Relaxed structures: SrCa3Zn2

In SrCa3Zn2, every Sr atom was replaced by Na, Ba or Eu. Each began in the structure of SrCa3Zn2, and the atoms and the lattice relaxed within its symmetry.

SrCa3Zn2 (P4mm), relaxed in PBEsol (our DFT code):
{"group": "P4mm", "cell": {"a": 3.719, "c": 13.219}, "sites": [["Ca", "1a", 0, 0, 0.2774], ["Ca", "1b", 0.5, 0.5, 0.4992], ["Ca", "1b", 0.5, 0.5, 0.7614], ["Sr", "1a", 0, 0, 0.0035], ["Zn", "1a", 0, 0, 0.6307], ["Zn", "1b", 0.5, 0.5, 0.1515]]}

SrCa3Zn2 (P4mm), relaxed in BLYP (SIESTA):
{"group": "P4mm", "cell": {"a": 3.799, "c": 13.226}, "sites": [["Ca", "1a", 0, 0, 0.28], ["Ca", "1b", 0.5, 0.5, 0.4978], ["Ca", "1b", 0.5, 0.5, 0.7624], ["Sr", "1a", 0, 0, 0], ["Zn", "1a", 0, 0, 0.6307], ["Zn", "1b", 0.5, 0.5, 0.1527]]}

NaCa3Zn2 (P4mm), relaxed in r2SCAN (our DFT code):
{"group": "P4mm", "cell": {"a": 3.71, "c": 12.898}, "sites": [["Ca", "1a", 0, 0, 0.2668], ["Ca", "1b", 0.5, 0.5, 0.503], ["Ca", "1b", 0.5, 0.5, 0.776], ["Na", "1a", 0, 0, 0.9987], ["Zn", "1a", 0, 0, 0.6414], ["Zn", "1b", 0.5, 0.5, 0.1378]]}

BaCa3Zn2 (P4mm), relaxed in r2SCAN (our DFT code):
{"group": "P4mm", "cell": {"a": 3.807, "c": 13.737}, "sites": [["Ba", "1a", 0, 0, 0.007], ["Ca", "1a", 0, 0, 0.2805], ["Ca", "1b", 0.5, 0.5, 0.4966], ["Ca", "1b", 0.5, 0.5, 0.7509], ["Zn", "1a", 0, 0, 0.624], ["Zn", "1b", 0.5, 0.5, 0.1647]]}

BaCa3Zn2 (P4mm), relaxed in BLYP (SIESTA):
{"group": "P4mm", "cell": {"a": 3.831, "c": 13.472}, "sites": [["Ba", "1a", 0, 0, 0.0001], ["Ca", "1a", 0, 0, 0.2845], ["Ca", "1b", 0.5, 0.5, 0.4954], ["Ca", "1b", 0.5, 0.5, 0.7539], ["Zn", "1a", 0, 0, 0.625], ["Zn", "1b", 0.5, 0.5, 0.1648]]}

EuCa3Zn2 (P4mm), spin-polarized, relaxed in r2SCAN (our DFT code):
{"group": "P4mm", "cell": {"a": 3.717, "c": 13.333}, "sites": [["Ca", "1a", 0, 0, 0.2723], ["Ca", "1b", 0.5, 0.5, 0.5027], ["Ca", "1b", 0.5, 0.5, 0.7686], ["Eu", "1a", 0, 0, 0.0026], ["Zn", "1a", 0, 0, 0.6367], ["Zn", "1b", 0.5, 0.5, 0.1407]]}

EuCa3Zn2 (P4mm), spin-polarized, relaxed in HSE06 (our DFT code):
{"group": "P4mm", "cell": {"a": 3.764, "c": 13.63}, "sites": [["Ca", "1a", 0, 0, 0.2772], ["Ca", "1b", 0.5, 0.5, 0.4983], ["Ca", "1b", 0.5, 0.5, 0.7656], ["Eu", "1a", 0, 0, 0.0025], ["Zn", "1a", 0, 0, 0.6328], ["Zn", "1b", 0.5, 0.5, 0.1474]]}

NaCa3Zn2 (P4mm), held on the lattice of SrCa3Zn2, relaxed in PBEsol (our DFT code):
{"group": "P4mm", "cell": {"a": 3.719, "c": 13.218}, "sites": [["Ca", "1a", 0, 0, 0.2709], ["Ca", "1b", 0.5, 0.5, 0.501], ["Ca", "1b", 0.5, 0.5, 0.7685], ["Na", "1a", 0, 0, 0.0006], ["Zn", "1a", 0, 0, 0.6364], ["Zn", "1b", 0.5, 0.5, 0.1464]]}

NaCa3Zn2 (P4mm), held on the lattice of SrCa3Zn2, relaxed in r2SCAN (our DFT code):
{"group": "P4mm", "cell": {"a": 3.769, "c": 13.509}, "sites": [["Ca", "1a", 0, 0, 0.2693], ["Ca", "1b", 0.5, 0.5, 0.5021], ["Ca", "1b", 0.5, 0.5, 0.766], ["Na", "1a", 0, 0, 0.0035], ["Zn", "1a", 0, 0, 0.6359], ["Zn", "1b", 0.5, 0.5, 0.1469]]}
